Relaxed structures: GaVCGe

In GaVCGe, every V atom was replaced by Nb or Ta. Each began in the structure of GaVCGe, and the atoms and the lattice relaxed within its symmetry.

GaVCGe (R3m), unstable to distortion according to a learned potential, relaxed in PBE (VASP):
{"group": "R3m", "cell": {"a": 3.207, "c": 21.017}, "sites": [["C", "3a", 0, 0, 0.8765], ["Ga", "3a", 0, 0, 0.9703], ["Ge", "3a", 0, 0, 0.3914], ["V", "3a", 0, 0, 0.5118]]}

GaNbCGe (R3m), unstable to distortion according to a learned potential, relaxed in PBE (VASP):
{"group": "R3m", "cell": {"a": 3.361, "c": 21.339}, "sites": [["C", "3a", 0, 0, 0.88], ["Ga", "3a", 0, 0, 0.9728], ["Ge", "3a", 0, 0, 0.3869], ["Nb", "3a", 0, 0, 0.5104]]}

GaTaCGe (R3m), unstable to distortion according to a learned potential, relaxed in PBE (VASP):
{"group": "R3m", "cell": {"a": 3.363, "c": 21.247}, "sites": [["C", "3a", 0, 0, 0.8799], ["Ga", "3a", 0, 0, 0.9734], ["Ge", "3a", 0, 0, 0.3867], ["Ta", "3a", 0, 0, 0.51]]}

GaTaCGe (R3m), held on the lattice of GaVCGe, relaxed in PBE (VASP):
{"group": "R3m", "cell": {"a": 3.207, "c": 21.017}, "sites": [["C", "3a", 0, 0, 0.118], ["Ga", "3a", 0, 0, 0.0268], ["Ge", "3a", 0, 0, 0.613], ["Ta", "3a", 0, 0, 0.4922]]}
